Relaxed structures: WMo3

In WMo3, every Mo atom was replaced by Nb, Ta or Re. Each began in the structure of WMo3, and the atoms and the lattice relaxed within its symmetry.

WTa3 (P4/mmm), relaxed in PBEsol:
{"group": "P4/mmm", "cell": {"a": 4.588, "c": 3.24}, "sites": [["Ta", "1b", 0, 0, 0.5], ["Ta", "2f", 0, 0.5, 0], ["W", "1d", 0.5, 0.5, 0.5]]}

WRe3 (P4/mmm), unstable to distortion according to a learned potential, relaxed in PBEsol:
{"group": "P4/mmm", "cell": {"a": 4.405, "c": 3.074}, "sites": [["Re", "1b", 0, 0, 0.5], ["Re", "2f", 0, 0.5, 0], ["W", "1d", 0.5, 0.5, 0.5]]}

WNb3 (P4/mmm), held on the lattice of WMo3, relaxed in PBEsol:
{"group": "P4/mmm", "cell": {"a": 4.436, "c": 3.134}, "sites": [["Nb", "1b", 0, 0, 0.5], ["Nb", "2f", 0, 0.5, 0], ["W", "1d", 0.5, 0.5, 0.5]]}
